Relaxed structures: Ba2WO5

Shear strain was applied to Ba2WO5 between [001] and [100]. The strain is the decrease of the right angle between them, in hundredths of a radian. Only the atoms relaxed in the strained cells.

Ba2WO5 (Pnma), relaxed in HSE06 (VASP):
{"group": "Pnma", "cell": {"a": 7.444, "b": 5.728, "c": 11.514}, "sites": [["Ba", "4c", 0.0228, 0.25, 0.7858], ["Ba", "4c", 0.1786, 0.75, 0.5845], ["O", "4a", 0, 0, 0], ["O", "4c", 0.0294, 0.75, 0.8053], ["O", "4c", 0.2281, 0.25, 0.5924], ["O", "8d", 0.1769, 0.0106, 0.3876], ["W", "4c", 0.1779, 0.75, 0.9354]]}

Ba2WO5 (Pnma), +0.75% shear strain between [001] and [100], relaxed in HSE06 (VASP):
{"group": "P2_1/m", "cell": {"a": 7.445, "b": 5.728, "c": 11.516, "beta": 90.43}, "sites": [["Ba", "2e", 0.023, 0.75, 0.2141], ["Ba", "2e", 0.1787, 0.25, 0.4157], ["Ba", "2e", 0.3207, 0.75, 0.9154], ["Ba", "2e", 0.4776, 0.25, 0.7142], ["O", "2a", 0, 0, 0], ["O", "2d", 0.5, 0, 0.5], ["O", "2e", 0.031, 0.25, 0.1947], ["O", "2e", 0.2279, 0.75, 0.4074], ["O", "2e", 0.2717, 0.25, 0.908], ["O", "2e", 0.4722, 0.75, 0.6946], ["O", "4f", 0.1778, 0.5107, 0.6124], ["O", "4f", 0.3238, 0.0103, 0.1124], ["W", "2e", 0.1786, 0.25, 0.0647], ["W", "2e", 0.3225, 0.75, 0.5646]]}

Ba2WO5 (Pnma), +0.75% shear strain between [001] and [100], relaxed in PBEsol (VASP):
{"group": "P2_1/m", "cell": {"a": 7.362, "b": 5.692, "c": 11.45, "beta": 90.43}, "sites": [["Ba", "2e", 0.0226, 0.75, 0.2146], ["Ba", "2e", 0.1756, 0.25, 0.4163], ["Ba", "2e", 0.3238, 0.75, 0.9158], ["Ba", "2e", 0.478, 0.25, 0.7147], ["O", "2a", 0, 0, 0], ["O", "2d", 0.5, 0, 0.5], ["O", "2e", 0.0275, 0.25, 0.1966], ["O", "2e", 0.2241, 0.75, 0.4071], ["O", "2e", 0.2755, 0.25, 0.9075], ["O", "2e", 0.4762, 0.75, 0.6965], ["O", "4f", 0.1745, 0.5074, 0.6145], ["O", "4f", 0.3273, 0.007, 0.1142], ["W", "2e", 0.1789, 0.25, 0.0655], ["W", "2e", 0.3223, 0.75, 0.5655]]}

Ba2WO5 (Pnma), +0.75% shear strain between [001] and [100], relaxed in r2SCAN (VASP):
{"group": "P2_1/m", "cell": {"a": 7.424, "b": 5.739, "c": 11.547, "beta": 90.43}, "sites": [["Ba", "2e", 0.0216, 0.75, 0.215], ["Ba", "2e", 0.1752, 0.25, 0.4161], ["Ba", "2e", 0.324, 0.75, 0.9156], ["Ba", "2e", 0.4791, 0.25, 0.7152], ["O", "2a", 0, 0, 0], ["O", "2d", 0.5, 0, 0.5], ["O", "2e", 0.0278, 0.25, 0.1953], ["O", "2e", 0.2241, 0.75, 0.4088], ["O", "2e", 0.2753, 0.25, 0.9091], ["O", "2e", 0.476, 0.75, 0.6952], ["O", "4f", 0.1773, 0.5097, 0.6146], ["O", "4f", 0.3246, 0.0092, 0.1143], ["W", "2e", 0.178, 0.25, 0.0655], ["W", "2e", 0.3233, 0.75, 0.5655]]}

Ba2WO5 (Pnma), +1.5% shear strain between [001] and [100], relaxed in HSE06 (VASP):
{"group": "P2_1/m", "cell": {"a": 7.445, "b": 5.728, "c": 11.516, "beta": 90.86}, "sites": [["Ba", "2e", 0.0233, 0.75, 0.214], ["Ba", "2e", 0.1784, 0.25, 0.4158], ["Ba", "2e", 0.3204, 0.75, 0.9153], ["Ba", "2e", 0.4778, 0.25, 0.7142], ["O", "2a", 0, 0, 0], ["O", "2d", 0.5, 0, 0.5], ["O", "2e", 0.0325, 0.25, 0.1947], ["O", "2e", 0.2277, 0.75, 0.4072], ["O", "2e", 0.2714, 0.25, 0.9082], ["O", "2e", 0.4738, 0.75, 0.6946], ["O", "4f", 0.1786, 0.5109, 0.6124], ["O", "4f", 0.3247, 0.0101, 0.1124], ["W", "2e", 0.1791, 0.25, 0.0648], ["W", "2e", 0.3231, 0.75, 0.5645]]}

Ba2WO5 (Pnma), +1.5% shear strain between [001] and [100], relaxed in PBEsol (VASP):
{"group": "P2_1/m", "cell": {"a": 7.362, "b": 5.692, "c": 11.45, "beta": 90.86}, "sites": [["Ba", "2e", 0.0229, 0.75, 0.2145], ["Ba", "2e", 0.1753, 0.25, 0.4165], ["Ba", "2e", 0.3234, 0.75, 0.9156], ["Ba", "2e", 0.4782, 0.25, 0.7147], ["O", "2a", 0, 0, 0], ["O", "2d", 0.5, 0, 0.5], ["O", "2e", 0.0293, 0.25, 0.1966], ["O", "2e", 0.2238, 0.75, 0.407], ["O", "2e", 0.2752, 0.25, 0.9076], ["O", "2e", 0.478, 0.75, 0.6965], ["O", "4f", 0.1754, 0.5076, 0.6146], ["O", "4f", 0.3283, 0.0068, 0.114], ["W", "2e", 0.1795, 0.25, 0.0655], ["W", "2e", 0.3229, 0.75, 0.5655]]}

Ba2WO5 (Pnma), +1.5% shear strain between [001] and [100], relaxed in r2SCAN (VASP):
{"group": "P2_1/m", "cell": {"a": 7.424, "b": 5.739, "c": 11.547, "beta": 90.86}, "sites": [["Ba", "2e", 0.0219, 0.75, 0.2149], ["Ba", "2e", 0.1748, 0.25, 0.4164], ["Ba", "2e", 0.3236, 0.75, 0.9153], ["Ba", "2e", 0.4794, 0.25, 0.7152], ["O", "2a", 0, 0, 0], ["O", "2d", 0.5, 0, 0.5], ["O", "2e", 0.0295, 0.25, 0.1953], ["O", "2e", 0.2238, 0.75, 0.4087], ["O", "2e", 0.275, 0.25, 0.9092], ["O", "2e", 0.4779, 0.75, 0.6952], ["O", "4f", 0.1782, 0.5099, 0.6148], ["O", "4f", 0.3255, 0.009, 0.1141], ["W", "2e", 0.1786, 0.25, 0.0656], ["W", "2e", 0.3239, 0.75, 0.5655]]}

Ba2WO5 (Pnma), +2.25% shear strain between [001] and [100], relaxed in HSE06 (VASP):
{"group": "P2_1/m", "cell": {"a": 7.446, "b": 5.728, "c": 11.516, "beta": 91.29}, "sites": [["Ba", "2e", 0.0237, 0.75, 0.2138], ["Ba", "2e", 0.178, 0.25, 0.416], ["Ba", "2e", 0.3201, 0.75, 0.9151], ["Ba", "2e", 0.478, 0.25, 0.7141], ["O", "2a", 0, 0, 0], ["O", "2d", 0.5, 0, 0.5], ["O", "2e", 0.034, 0.25, 0.1946], ["O", "2e", 0.2275, 0.75, 0.4069], ["O", "2e", 0.2712, 0.25, 0.9085], ["O", "2e", 0.4754, 0.75, 0.6946], ["O", "4f", 0.1794, 0.5111, 0.6124], ["O", "4f", 0.3255, 0.0099, 0.1124], ["W", "2e", 0.1797, 0.25, 0.0649], ["W", "2e", 0.3236, 0.75, 0.5644]]}

Ba2WO5 (Pnma), +2.25% shear strain between [001] and [100], relaxed in PBEsol (VASP):
{"group": "P2_1/m", "cell": {"a": 7.362, "b": 5.692, "c": 11.451, "beta": 91.29}, "sites": [["Ba", "2e", 0.0232, 0.75, 0.2144], ["Ba", "2e", 0.175, 0.25, 0.4167], ["Ba", "2e", 0.3232, 0.75, 0.9154], ["Ba", "2e", 0.4784, 0.25, 0.7147], ["O", "2a", 0, 0, 0], ["O", "2d", 0.5, 0, 0.5], ["O", "2e", 0.0311, 0.25, 0.1966], ["O", "2e", 0.2236, 0.75, 0.4068], ["O", "2e", 0.275, 0.25, 0.9078], ["O", "2e", 0.4798, 0.75, 0.6965], ["O", "4f", 0.1763, 0.5079, 0.6147], ["O", "4f", 0.3293, 0.0066, 0.1138], ["W", "2e", 0.1801, 0.25, 0.0655], ["W", "2e", 0.3234, 0.75, 0.5654]]}

Ba2WO5 (Pnma), +2.25% shear strain between [001] and [100], relaxed in r2SCAN (VASP):
{"group": "P2_1/m", "cell": {"a": 7.425, "b": 5.739, "c": 11.548, "beta": 91.29}, "sites": [["Ba", "2e", 0.0223, 0.75, 0.2148], ["Ba", "2e", 0.1743, 0.25, 0.4166], ["Ba", "2e", 0.3233, 0.75, 0.9151], ["Ba", "2e", 0.4796, 0.25, 0.7152], ["O", "2a", 0, 0, 0], ["O", "2d", 0.5, 0, 0.5], ["O", "2e", 0.0313, 0.25, 0.1953], ["O", "2e", 0.2235, 0.75, 0.4085], ["O", "2e", 0.2748, 0.25, 0.9094], ["O", "2e", 0.4797, 0.75, 0.6951], ["O", "4f", 0.1791, 0.5101, 0.6149], ["O", "4f", 0.3264, 0.0088, 0.1139], ["W", "2e", 0.1792, 0.25, 0.0656], ["W", "2e", 0.3245, 0.75, 0.5655]]}
